Crystal record: Mg3Zn2CdO6 (P31m)

This crystal was derived from MgZnTe2 (P3m1; itself made from ZnTe by substitution) by replacing 33.3% of the Zn by Cd in an ordered pattern, then replacing Te by O.

How was it computed?
Structure relaxed by PBEsol in the program VASP. Also run on that structure: the hybrid HSEsol (our DFT code). Relaxed separately: PBEsol+U (our DFT code; an effective U of 5 eV on Zn d (orthogonalised atomic orbitals)).

Computing times, on virtual CPUs of a shared Intel Xeon (Granite Rapids) server
Method | k-points | One run
PBEsol (VASP) | 5×5×5 | not given
PBEsol+U (our DFT code) | 5×5×5 | 39 s on 1 CPU
HSEsol (our DFT code) | 3×3×3 | 2.6 min on 1 CPU
One run is the wall time to compute the 12-atom cell from scratch, at fixed geometry with those k-points, plus any analysis of its bands, orbitals and charges, which differs between methods.

Where are the atoms?
The crystal is trigonal (P31m). Its primitive cell in POSCAR format:
Mg3Zn2CdO6
1.0
0 0 5.2365
0 5.7558 0
-4.9846 2.8779 0
Mg Cd Zn O
3 1 2 6
Direct
0.992 0.3333 0.007
0.992 0.6736 0.3264
0.992 0.993 0.6667
0.49 0.3333 0.6667
0.5009 0.6667 0
0.5009 0 0.3333
0.3694 0.3333 0.0299
0.3694 0.6965 0.3035
0.3694 0.9701 0.6667
0.9165 0.3333 0.6667
0.8788 0.6667 0
0.8788 0 0.3333

What does the calculation predict?
Property | PBEsol | HSEsol | PBEsol+U
Band gap (eV) | 1.26 | 2.87 | 1.56
Formation energy (eV/atom) | −2.020 | n/a | n/a
Volume per atom (Å³) | 12.52 | n/a | 12.51
Bulk modulus (GPa) | 126 | n/a | 124
Harmonic-mean electron mass (m_e) | 0.225 | n/a | 0.238
Shear modulus (GPa) | 37 | n/a | 38

In PBEsol the gap is direct; the valence edge is mainly O p and Zn d; the conduction edge is mainly O s, Cd s and Zn s. r2SCAN+D4 in our DFT code has no result, as its dispersion term jumps near this geometry.

What is known of its stability?
At 0 K, PBEsol finds no imaginary vibration at the zone centre.